Relaxed structures: MgY2Au

Films of MgY2Au with (110) faces were cut to different thicknesses. Each has the bulk's composition, and bare surfaces. The in-plane lattice was held at the bulk's, and all atoms relaxed.

MgY2Au (P4/mmm), relaxed in PBEsol:
{"group": "P4/mmm", "cell": {"a": 3.66, "c": 7.194}, "sites": [["Au", "1d", 0.5, 0.5, 0.5], ["Mg", "1c", 0.5, 0.5, 0], ["Y", "2g", 0, 0, 0.2673]]}

MgY2Au (P4/mmm), relaxed in r2SCAN+D3(BJ)-ATM:
{"group": "P4/mmm", "cell": {"a": 3.68, "c": 7.296}, "sites": [["Au", "1d", 0.5, 0.5, 0.5], ["Mg", "1c", 0.5, 0.5, 0], ["Y", "2g", 0, 0, 0.2691]]}

The (110) surface of MgY2Au (P4/mmm), 5.2 Å film, relaxed in r2SCAN:
8
Lattice="7.3742 0 0 0 5.2184 0 0 0 15.5879" pbc="T T F"
Mg 0 0 6.513
Y 1.995 2.609 6.552
Y 5.38 2.609 6.552
Au 3.687 0 6.708
Au 3.687 2.609 8.88
Y 1.995 0 9.036
Y 5.38 0 9.036
Mg 0 2.609 9.075

The (110) surface of MgY2Au (P4/mmm), 5.2 Å film, relaxed in PBEsol:
8
Lattice="7.1943 0 0 0 5.1759 0 0 0 15.5879" pbc="T T F"
Mg 0 0 6.339
Y 1.897 2.588 6.611
Y 5.297 2.588 6.611
Au 3.597 0 6.688
Au 3.597 2.588 8.899
Y 1.897 0 8.976
Y 5.297 0 8.976
Mg 0 2.588 9.249

The (110) surface of MgY2Au (P4/mmm), 5.2 Å film, relaxed in r2SCAN+D3(BJ)-ATM:
8
Lattice="7.2961 0 0 0 5.2047 0 0 0 15.5879" pbc="T T F"
Mg 0 0 6.445
Y 1.95 2.602 6.558
Y 5.346 2.602 6.558
Au 3.648 0 6.704
Au 3.648 2.602 8.884
Y 1.95 0 9.03
Y 5.346 0 9.03
Mg 0 2.602 9.143

The (110) surface of MgY2Au (P4/mmm), 7.8 Å film, relaxed in r2SCAN:
12
Lattice="7.3742 0 0 0 5.2184 0 0 0 18.1757" pbc="T T F"
Mg 0 0 6.435
Y 2.001 2.609 6.546
Y 5.374 2.609 6.546
Au 3.687 0 6.709
Y 1.942 0 9.088
Y 5.432 0 9.088
Mg 0 2.609 9.088
Au 3.687 2.609 9.088
Au 3.687 0 11.466
Y 2.001 2.609 11.63
Y 5.374 2.609 11.63
Mg 0 0 11.741

The (110) surface of MgY2Au (P4/mmm), 7.8 Å film, relaxed in PBEsol:
12
Lattice="7.1943 0 0 0 5.1759 0 0 0 18.1757" pbc="T T F"
Mg 0 0 6.415
Y 1.943 2.588 6.566
Y 5.251 2.588 6.566
Au 3.597 0 6.723
Y 1.871 0 9.088
Y 5.323 0 9.088
Mg 0 2.588 9.088
Au 3.597 2.588 9.088
Au 3.597 0 11.453
Y 1.943 2.588 11.61
Y 5.251 2.588 11.61
Mg 0 0 11.76

The (110) surface of MgY2Au (P4/mmm), 7.8 Å film, relaxed in r2SCAN+D3(BJ)-ATM:
12
Lattice="7.2961 0 0 0 5.2047 0 0 0 18.1757" pbc="T T F"
Mg 0 0 6.414
Y 1.966 2.602 6.538
Y 5.33 2.602 6.538
Au 3.648 0 6.71
Y 1.909 0 9.088
Y 5.387 0 9.088
Mg 0 2.602 9.088
Au 3.648 2.602 9.088
Au 3.648 0 11.465
Y 1.966 2.602 11.638
Y 5.33 2.602 11.638
Mg 0 0 11.762

The (110) surface of MgY2Au (P4/mmm), 10.4 Å film, relaxed in r2SCAN:
16
Lattice="7.3742 0 0 0 5.2184 0 0 0 20.7636" pbc="T T F"
Mg 0 0 6.454
Y 1.997 2.609 6.493
Y 5.377 2.609 6.493
Au 3.687 0 6.702
Au 3.687 2.609 8.937
Y 1.972 0 9.1
Y 5.402 0 9.1
Mg 0 2.609 9.053
Mg 0 0 11.71
Y 1.972 2.609 11.663
Y 5.402 2.609 11.663
Au 3.687 0 11.826
Au 3.687 2.609 14.061
Y 1.997 0 14.27
Y 5.377 0 14.27
Mg 0 2.609 14.31

The (110) surface of MgY2Au (P4/mmm), 10.4 Å film, relaxed in PBEsol:
16
Lattice="7.1943 0 0 0 5.1759 0 0 0 20.7636" pbc="T T F"
Mg 0 0 6.457
Y 1.941 2.588 6.539
Y 5.253 2.588 6.539
Au 3.597 0 6.723
Au 3.597 2.588 8.978
Y 1.9 0 9.114
Y 5.294 0 9.114
Mg 0 2.588 9.076
Y 1.9 2.588 11.65
Y 5.294 2.588 11.65
Mg 0 0 11.687
Au 3.597 0 11.785
Au 3.597 2.588 14.04
Y 1.941 0 14.225
Y 5.253 0 14.225
Mg 0 2.588 14.306

The (110) surface of MgY2Au (P4/mmm), 10.4 Å film, relaxed in r2SCAN+D3(BJ)-ATM:
16
Lattice="7.2961 0 0 0 5.2047 0 0 0 20.7636" pbc="T T F"
Mg 0 0 6.448
Y 1.966 2.602 6.491
Y 5.33 2.602 6.491
Au 3.648 0 6.705
Au 3.648 2.602 8.943
Y 1.94 0 9.107
Y 5.356 0 9.107
Mg 0 2.602 9.057
Mg 0 0 11.706
Y 1.94 2.602 11.657
Y 5.356 2.602 11.657
Au 3.648 0 11.82
Au 3.648 2.602 14.059
Y 1.966 0 14.272
Y 5.33 0 14.272
Mg 0 2.602 14.316

The (110) surface of MgY2Au (P4/mmm), 12.9 Å film, relaxed in r2SCAN:
20
Lattice="7.3742 0 0 0 5.2184 0 0 0 23.3515" pbc="T T F"
Mg 0 0 6.447
Y 2.002 2.609 6.499
Y 5.372 2.609 6.499
Au 3.687 0 6.691
Au 3.687 2.609 8.991
Y 1.97 0 9.08
Y 5.405 0 9.08
Mg 0 2.609 9.07
Mg 0 0 11.676
Au 3.687 0 11.676
Y 1.99 2.609 11.676
Y 5.385 2.609 11.676
Y 1.97 0 14.271
Y 5.405 0 14.271
Mg 0 2.609 14.281
Au 3.687 2.609 14.361
Au 3.687 0 16.661
Mg 0 0 16.905
Y 2.002 2.609 16.853
Y 5.372 2.609 16.853

The (110) surface of MgY2Au (P4/mmm), 12.9 Å film, relaxed in PBEsol:
20
Lattice="7.1943 0 0 0 5.1759 0 0 0 23.3515" pbc="T T F"
Mg 0 0 6.458
Y 1.945 2.588 6.543
Y 5.249 2.588 6.543
Au 3.597 0 6.721
Au 3.597 2.588 9.018
Y 1.901 0 9.107
Y 5.293 0 9.107
Mg 0 2.588 9.096
Mg 0 0 11.676
Au 3.597 0 11.676
Y 1.919 2.588 11.676
Y 5.275 2.588 11.676
Y 1.901 0 14.245
Y 5.293 0 14.245
Mg 0 2.588 14.255
Au 3.597 2.588 14.334
Au 3.597 0 16.63
Y 1.945 2.588 16.808
Y 5.249 2.588 16.808
Mg 0 0 16.894

The (110) surface of MgY2Au (P4/mmm), 12.9 Å film, relaxed in r2SCAN+D3(BJ)-ATM:
20
Lattice="7.2961 0 0 0 5.2047 0 0 0 23.3515" pbc="T T F"
Mg 0 0 6.439
Y 1.971 2.602 6.497
Y 5.326 2.602 6.497
Au 3.648 0 6.694
Au 3.648 2.602 8.996
Y 1.938 0 9.087
Y 5.358 0 9.087
Mg 0 2.602 9.075
Mg 0 0 11.676
Au 3.648 0 11.676
Y 1.956 2.602 11.676
Y 5.34 2.602 11.676
Y 1.938 0 14.264
Y 5.358 0 14.264
Mg 0 2.602 14.276
Au 3.648 2.602 14.356
Au 3.648 0 16.658
Mg 0 0 16.913
Y 1.971 2.602 16.855
Y 5.326 2.602 16.855
